Relaxed structures: Cd3Zn3S5Se

One point defect at a time was put into Cd3Zn3S5Se: Zn vacancy (site 1 of 3); Zn-on-Cd antisite (site 3 of 3). The perfect cell has 36 atoms. Its lattice was held, and the atoms relaxed.

A neutral Zn vacancy (site 1 of 3) in Cd3Zn3S5Se (P3m1), 36-atom cell, spin-polarized, relaxed in PBEsol (VASP):
{"group": "P31m", "cell": {"a": 6.864, "c": 19.794}, "sites": [["Cd", "1a", 0, 0, 0.6682], ["Cd", "2b", "1/3", "2/3", 0.6662], ["Cd", "3c", 0, 0.3342, 0.1769], ["Cd", "3c", 0, 0.3346, 0.8443], ["S", "1a", 0, 0, 0.4466], ["S", "1a", 0, 0, 0.7937], ["S", "2b", "1/3", "2/3", 0.4511], ["S", "2b", "1/3", "2/3", 0.7922], ["S", "3c", 0, 0.3337, 0.971], ["S", "3c", 0, 0.3459, 0.3012], ["S", "3c", 0, 0.6683, 0.124], ["Se", "3c", 0, 0.6687, 0.6059], ["Zn", "2b", "1/3", "2/3", 0.3305], ["Zn", "3c", 0, 0.667, 0.0077], ["Zn", "3c", 0, 0.674, 0.4783]]}

A neutral Zn-on-Cd antisite (site 3 of 3) in Cd3Zn3S5Se (P3m1), 36-atom cell, relaxed in PBEsol (VASP):
{"group": "P31m", "cell": {"a": 6.864, "c": 19.794}, "sites": [["Cd", "1a", 0, 0, 0.8425], ["Cd", "2b", "1/3", "2/3", 0.1703], ["Cd", "2b", "1/3", "2/3", 0.8461], ["Cd", "3c", 0, 0.6656, 0.6674], ["S", "1a", 0, 0, 0.2899], ["S", "1a", 0, 0, 0.9701], ["S", "2b", "1/3", "2/3", 0.2975], ["S", "2b", "1/3", "2/3", 0.974], ["S", "3c", 0, 0.3135, 0.1263], ["S", "3c", 0, 0.6644, 0.7941], ["S", "3c", 0, 0.6682, 0.4486], ["Se", "3c", 0, 0.3327, 0.6075], ["Zn", "1a", 0, 0, 0.1708], ["Zn", "3c", 0, 0.329, 0.0087], ["Zn", "3c", 0, 0.334, 0.4838], ["Zn", "3c", 0, 0.6696, 0.3306]]}
